Crystal record: Ti4Mn (I4/m)

This crystal was derived from Ti4Mo (I4/m) by replacing Mo by Mn.

r2SCAN: meta-GGA DFT (our DFT code), gave the structure
HSE06: hybrid DFT (our DFT code), relaxed for itself
PBEsol: plane-wave DFT (our DFT code), relaxed for itself

Computing times, on virtual CPUs of a shared AMD EPYC server
Method | k-points | One run
r2SCAN (our DFT code) | 13×13×13 | 95 s on 1 CPU
PBEsol (our DFT code) | 13×13×13 | 60 s on 1 CPU
TASK (VASP) | 13×13×13 | not given
r2SCAN+rVV10 (our DFT code) | 13×13×13 | 50 s on 1 CPU
HSE03 (our DFT code) | 11×11×11 | 35 s on 12 CPUs
HSE06 (our DFT code) | 11×11×11 | 35 s on 12 CPUs
RPA@r2SCAN (VASP) | n/a | not given
One run is the wall time to compute the 5-atom cell from scratch, at fixed geometry with those k-points, plus any analysis of its bands, orbitals and charges, which differs between methods. The RPA's time for a cell covers about twenty starts of its program, on the primitive cell and several k-meshes, which count as one run.

The properties listed below are for a state with no moment on Mn. The formation energy's elemental references include antiferromagnetic fcc Mn. HSE06 tends to make a metal's bands too wide and its moments too large, so a GGA is often nearer to measurement. The density of states is a broadened average over interpolated bands, and can be 20% or more from the value at the Fermi level itself.

The crystal is tetragonal (I4/m). Its primitive cell in extended XYZ format, in Å:
5
Lattice="-3.5911 3.5911 1.5114 3.5911 -3.5911 1.5114 3.5911 3.5911 -1.5114" pbc="T T T"
Ti 2.971 1.643 0
Ti 0.62 1.948 1.511
Ti 1.643 4.211 0
Ti 1.948 -0.62 1.511
Mn 0 0 0

Property | r2SCAN | HSE06 | PBEsol
Formation energy (eV/atom) | −0.056 | 0.169 | −0.136
Volume per atom (Å³) | 15.59 | 15.59 | 15.06
Bulk modulus (GPa) | n/a | n/a | 134
Density of states at E_F (states/eV per atom) | 1.11 | 0.75 | 1.18
Shear modulus (GPa) | n/a | n/a | 50
Debye temperature from elasticity (K) | n/a | n/a | 410

It has no band gap in r2SCAN, and the states at the Fermi level are mainly Ti d. It has none in HSE03 or HSE06 either. The machine-learned potential SevenNet-l3i5 disagrees on the shear modulus, giving 10 GPa.

At 0 K, r2SCAN finds no imaginary vibration at the zone centre. The RPA's numerical error is about 5 meV per atom in a crystal with a clear gap and 15 in one without, or at times three times that, so it doesn't resolve smaller differences. Its formation energies count from magnetic elements whose own energies can be 0.1 to 0.2 eV per atom off. In RPA@r2SCAN (VASP), at the r2SCAN geometry, this crystal's formation energy from the elements is −0.079 eV/atom.